Relaxed structures: YNiC2

Biaxial strain was applied to YNiC2 in the (001) plane. Positive strain is tensile. Indices refer to the conventional cell of the ordered crystal (Amm2). The atoms and the rest of the lattice relaxed, so that the only stress is the imposed one.

YNiC2 (Amm2), relaxed in LAK (VASP):
{"group": "Amm2", "cell": {"a": 3.635, "b": 4.526, "c": 6.075}, "sites": [["C", "4e", 0.5, 0.1513, 0.6962], ["Ni", "2b", 0.5, 0, 0.3875], ["Y", "2a", 0, 0, 0.9971]]}

YNiC2 (Amm2), -1% biaxial strain in the (001) plane, relaxed in r2SCAN (VASP):
{"group": "Amm2", "cell": {"a": 3.573, "b": 4.445, "c": 6.028}, "sites": [["C", "4e", 0.5, 0.1536, 0.6961], ["Ni", "2b", 0.5, 0, 0.3877], ["Y", "2a", 0, 0, 0.9972]]}

YNiC2 (Amm2), -1% biaxial strain in the (001) plane, relaxed in PBEsol (VASP):
{"group": "Amm2", "cell": {"a": 3.519, "b": 4.438, "c": 5.977}, "sites": [["C", "4e", 0.5, 0.1544, 0.6963], ["Ni", "2b", 0.5, 0, 0.3873], ["Y", "2a", 0, 0, 0.9971]]}

YNiC2 (Amm2), -1% biaxial strain in the (001) plane, relaxed in LDA (GPAW):
{"group": "Amm2", "cell": {"a": 3.485, "b": 4.4, "c": 5.918}, "sites": [["C", "4e", 0.5, 0.1548, 0.6963], ["Ni", "2b", 0.5, 0, 0.3876], ["Y", "2a", 0, 0, 0.9967]]}

YNiC2 (Amm2), -1% biaxial strain in the (001) plane, relaxed in LAK (VASP):
{"group": "Amm2", "cell": {"a": 3.599, "b": 4.481, "c": 6.118}, "sites": [["C", "4e", 0.5, 0.1525, 0.6954], ["Ni", "2b", 0.5, 0, 0.3889], ["Y", "2a", 0, 0, 0.9973]]}

YNiC2 (Amm2), -2% biaxial strain in the (001) plane, relaxed in r2SCAN (VASP):
{"group": "Amm2", "cell": {"a": 3.537, "b": 4.4, "c": 6.072}, "sites": [["C", "4e", 0.5, 0.1547, 0.6953], ["Ni", "2b", 0.5, 0, 0.3888], ["Y", "2a", 0, 0, 0.9975]]}

YNiC2 (Amm2), -2% biaxial strain in the (001) plane, relaxed in PBEsol (VASP):
{"group": "Amm2", "cell": {"a": 3.484, "b": 4.393, "c": 6.022}, "sites": [["C", "4e", 0.5, 0.1556, 0.6955], ["Ni", "2b", 0.5, 0, 0.3885], ["Y", "2a", 0, 0, 0.9974]]}

YNiC2 (Amm2), -2% biaxial strain in the (001) plane, relaxed in LDA (GPAW):
{"group": "Amm2", "cell": {"a": 3.449, "b": 4.355, "c": 5.964}, "sites": [["C", "4e", 0.5, 0.1559, 0.6956], ["Ni", "2b", 0.5, 0, 0.3888], ["Y", "2a", 0, 0, 0.997]]}

YNiC2 (Amm2), -2% biaxial strain in the (001) plane, relaxed in LAK (VASP):
{"group": "Amm2", "cell": {"a": 3.562, "b": 4.435, "c": 6.159}, "sites": [["C", "4e", 0.5, 0.1537, 0.6947], ["Ni", "2b", 0.5, 0, 0.3899], ["Y", "2a", 0, 0, 0.9977]]}

YNiC2 (Amm2), -3% biaxial strain in the (001) plane, relaxed in r2SCAN (VASP):
{"group": "Amm2", "cell": {"a": 3.5, "b": 4.355, "c": 6.117}, "sites": [["C", "4e", 0.5, 0.1559, 0.6947], ["Ni", "2b", 0.5, 0, 0.3899], ["Y", "2a", 0, 0, 0.9977]]}

YNiC2 (Amm2), -3% biaxial strain in the (001) plane, relaxed in PBEsol (VASP):
{"group": "Amm2", "cell": {"a": 3.448, "b": 4.348, "c": 6.068}, "sites": [["C", "4e", 0.5, 0.1568, 0.6948], ["Ni", "2b", 0.5, 0, 0.3896], ["Y", "2a", 0, 0, 0.9977]]}

YNiC2 (Amm2), -3% biaxial strain in the (001) plane, relaxed in LDA (GPAW):
{"group": "Amm2", "cell": {"a": 3.414, "b": 4.311, "c": 6.01}, "sites": [["C", "4e", 0.5, 0.1571, 0.6949], ["Ni", "2b", 0.5, 0, 0.3899], ["Y", "2a", 0, 0, 0.9972]]}

YNiC2 (Amm2), -3% biaxial strain in the (001) plane, relaxed in LAK (VASP):
{"group": "Amm2", "cell": {"a": 3.526, "b": 4.39, "c": 6.202}, "sites": [["C", "4e", 0.5, 0.1549, 0.6941], ["Ni", "2b", 0.5, 0, 0.3907], ["Y", "2a", 0, 0, 0.9982]]}

YNiC2 (Amm2), -3% biaxial strain in the (001) plane, other dimensions held, relaxed in r2SCAN (VASP):
{"group": "Amm2", "cell": {"a": 3.5, "b": 4.355, "c": 5.985}, "sites": [["C", "4e", 0.5, 0.156, 0.6954], ["Ni", "2b", 0.5, 0, 0.3893], ["Y", "2a", 0, 0, 0.997]]}

YNiC2 (Amm2), -3% biaxial strain in the (001) plane, other dimensions held, relaxed in PBEsol (VASP):
{"group": "Amm2", "cell": {"a": 3.448, "b": 4.348, "c": 5.931}, "sites": [["C", "4e", 0.5, 0.1569, 0.6956], ["Ni", "2b", 0.5, 0, 0.3889], ["Y", "2a", 0, 0, 0.9969]]}

YNiC2 (Amm2), -3% biaxial strain in the (001) plane, other dimensions held, relaxed in LDA (GPAW):
{"group": "Amm2", "cell": {"a": 3.414, "b": 4.311, "c": 5.873}, "sites": [["C", "4e", 0.5, 0.1572, 0.6956], ["Ni", "2b", 0.5, 0, 0.3892], ["Y", "2a", 0, 0, 0.9966]]}

YNiC2 (Amm2), -3% biaxial strain in the (001) plane, other dimensions held, relaxed in LAK (VASP):
{"group": "Amm2", "cell": {"a": 3.526, "b": 4.39, "c": 6.075}, "sites": [["C", "4e", 0.5, 0.155, 0.6948], ["Ni", "2b", 0.5, 0, 0.3901], ["Y", "2a", 0, 0, 0.9973]]}
